YNiSn2 (Cmcm)

This crystal was derived from YNiGe2 (Cmcm) by replacing Ge by Sn.

The geometry is from r2SCAN (VASP, 500 eV cutoff) under symmetry constraints. Values from PBEsol (VASP), the machine-learned potential MACE-MPA-0 and SG4 (VASP) follow a separate relaxation.

Computing times, on virtual CPUs of a shared Intel Xeon server
Method | k-points | One run
r2SCAN (VASP) | 8×8×8 | not given
PBEsol (VASP) | 8×8×8 | not given
SG4 (VASP) | 8×8×8 | not given
revTPSS (VASP) | 8×8×8 | not given
MACE-MPA-0 | n/a | under 1 s on 1 CPU
PBEsol+DMFT (w2dynamics) | 8×8×8 | 9.1 min on 8 CPUs
One run is the wall time to compute the 8-atom cell from scratch, at fixed geometry with those k-points, plus any analysis of its bands, orbitals and charges, which differs between methods. DMFT's k-points and times are for primitive cells, which can have fewer atoms, and one run covers its bands and all the iterations of its loop.

A machine-learned potential finds that this structure, once disturbed, distorts and gains at least 10 meV per atom. The properties listed below are for a state with no moment on Ni. SG4 is a GGA for solids, built on the semiclassical atom's expansion to fourth order. The density of states is a broadened average over interpolated bands, and can be 20% or more from the value at the Fermi level itself.

The crystal is orthorhombic (Cmcm). Its primitive cell in POSCAR format:
YNiSn2
1.0
0 -4.2882 0
-4.3778 0 0
0 -2.1441 -9.3346
Ni Sn Y
2 4 2
Direct
0.3233 0.75 0.3533
0.6767 0.25 0.6467
0.4535 0.75 0.093
0.5465 0.25 0.907
0.7488 0.75 0.5025
0.2512 0.25 0.4975
0.1102 0.75 0.7796
0.8898 0.25 0.2204

Property | r2SCAN | PBEsol | MACE-MPA-0 | SG4
Formation energy (eV/atom) | −0.556 | −0.584 | −0.521 | n/a
Volume per atom (Å³) | 21.90 | 21.38 | 22.44 | 21.38
Density of states at E_F (states/eV per atom) | 0.39 | 0.42 | n/a | 0.42

It has no band gap in r2SCAN, and the states at the Fermi level are mainly Ni d and Y d. Dynamical mean-field theory (PBEsol+DMFT in w2dynamics; U = 8.5 eV and J = 0.93 eV on Ni d) describes the paramagnet at 600 K. Such results depend on U and J. The paramagnet is a Fermi liquid. It has a mass enhancement of 1.1 and no large unscreened d moment.

At 0 K, MACE-MPA-0 finds it unstable, with imaginary vibration at the zone centre (down to 37i cm⁻¹).